Relaxed structures: AgBr

Hydrostatic pressure was applied to AgBr. The atoms and the lattice relaxed at each pressure.

AgBr (Fm-3m), relaxed in LAK (VASP):
{"group": "Fm-3m", "cell": {"a": 5.945}, "sites": [["Ag", "4a", 0, 0, 0], ["Br", "4b", 0, 0, 0.5]]}

AgBr (Fm-3m), at 1.5 GPa, relaxed in r2SCAN (VASP):
{"group": "Fm-3m", "cell": {"a": 5.725}, "sites": [["Ag", "4a", 0, 0, 0], ["Br", "4b", 0, 0, 0.5]]}

AgBr (Fm-3m), at 1.5 GPa, relaxed in PBE (GPAW):
{"group": "Fm-3m", "cell": {"a": 5.776}, "sites": [["Ag", "4a", 0, 0, 0], ["Br", "4b", 0, 0, 0.5]]}

AgBr (Fm-3m), at 1.5 GPa, relaxed in LAK (VASP):
{"group": "Fm-3m", "cell": {"a": 5.88}, "sites": [["Ag", "4a", 0, 0, 0], ["Br", "4b", 0, 0, 0.5]]}

AgBr (Fm-3m), at 1.5 GPa, relaxed in PBEsol (SIESTA):
{"group": "Fm-3m", "cell": {"a": 5.638}, "sites": [["Ag", "4a", 0, 0, 0], ["Br", "4b", 0, 0, 0.5]]}

AgBr (Fm-3m), at 3 GPa, relaxed in r2SCAN (VASP):
{"group": "Fm-3m", "cell": {"a": 5.675}, "sites": [["Ag", "4a", 0, 0, 0], ["Br", "4b", 0, 0, 0.5]]}

AgBr (Fm-3m), at 3 GPa, relaxed in PBE (GPAW):
{"group": "Fm-3m", "cell": {"a": 5.719}, "sites": [["Ag", "4a", 0, 0, 0], ["Br", "4b", 0, 0, 0.5]]}

AgBr (Fm-3m), at 3 GPa, relaxed in LAK (VASP):
{"group": "Fm-3m", "cell": {"a": 5.82}, "sites": [["Ag", "4a", 0, 0, 0], ["Br", "4b", 0, 0, 0.5]]}

AgBr (Fm-3m), at 3 GPa, relaxed in PBEsol (SIESTA):
{"group": "Fm-3m", "cell": {"a": 5.593}, "sites": [["Ag", "4a", 0, 0, 0], ["Br", "4b", 0, 0, 0.5]]}

AgBr (Fm-3m), at 6 GPa, relaxed in r2SCAN (VASP):
{"group": "Fm-3m", "cell": {"a": 5.592}, "sites": [["Ag", "4a", 0, 0, 0], ["Br", "4b", 0, 0, 0.5]]}

AgBr (Fm-3m), at 6 GPa, relaxed in LAK (VASP):
{"group": "Fm-3m", "cell": {"a": 5.721}, "sites": [["Ag", "4a", 0, 0, 0], ["Br", "4b", 0, 0, 0.5]]}

AgBr (Fm-3m), at 6 GPa, relaxed in PBEsol (SIESTA):
{"group": "Fm-3m", "cell": {"a": 5.518}, "sites": [["Ag", "4a", 0, 0, 0], ["Br", "4b", 0, 0, 0.5]]}
